Crystal record: Au2HgGeTeSSe2 (P1)

This crystal was built from Ag2HgGeS2Se2 (C2) by replacing 50% of the S by Te in an ordered pattern, then replacing Ag by Au.

The geometry is from PBEsol (our DFT code, 420 eV cutoff). Single-point runs followed with the hybrid HSE06 (VASP). Values from r2SCAN (our DFT code) follow a separate relaxation.

Computing times, on virtual CPUs of a shared AMD EPYC server
Method | k-points | One run
PBEsol (our DFT code) | 8×8×8 | 3.3 min on 2 CPUs
r2SCAN (our DFT code) | 8×8×8 | 2.4 min on 2 CPUs
HISS (our DFT code) | 8×8×8 | 2.5 min on 16 CPUs
HSE06 (VASP) | 4×4×4 | not given
One run is the wall time to compute the 8-atom cell from scratch, at fixed geometry with those k-points, plus any analysis of its bands, orbitals and charges, which differs between methods.

Spin-orbit coupling is left out of the properties listed below, though the crystal holds Hg and Te. The formation energy's elemental references include the S8 molecule. A review of the runs doubts the volume per atom, band gap and bulk modulus from r2SCAN (our DFT code) and HISS (our DFT code), as this method may have relaxed the cell to another structure than the given one.

Property | PBEsol | HSE06 | r2SCAN
Band gap (eV) | 0.49 | 1.13 | 1.13
Formation energy (eV/atom) | −0.083 | n/a | −0.132
Volume per atom (Å³) | 25.05 | n/a | 27.09
Bulk modulus (GPa) | n/a | n/a | 22

In PBEsol the gap is indirect. The hybrid HISS in our DFT code disagrees on the band gap, giving 1.90 eV. The hybrid HSE06 in our DFT code has no result, as it relaxes the crystal to another structure. The machine-learned potential PET-OMAD-S has no result, as it relaxes the crystal to another structure.

At 0 K, r2SCAN finds no imaginary vibration at the zone centre.

The crystal is triclinic (P1). Its primitive cell in POSCAR format:
Au2HgGeTeSSe2
1.0
6.2934 -3.0625 -0.2464
6.2244 2.9104 -0.3228
-2.6936 -0.0232 5.4844
Te S Ge Se Au Hg
1 1 1 2 2 1
Direct
0.3746 0.8775 0.3481
0.1354 0.6331 0.6462
0.0354 0.9451 0.5015
0.8939 0.3624 0.808
0.6448 0.0653 0.1884
0.1146 0.3551 0.2449
0.7324 0.8434 0.7606
0.6002 0.3869 0.0023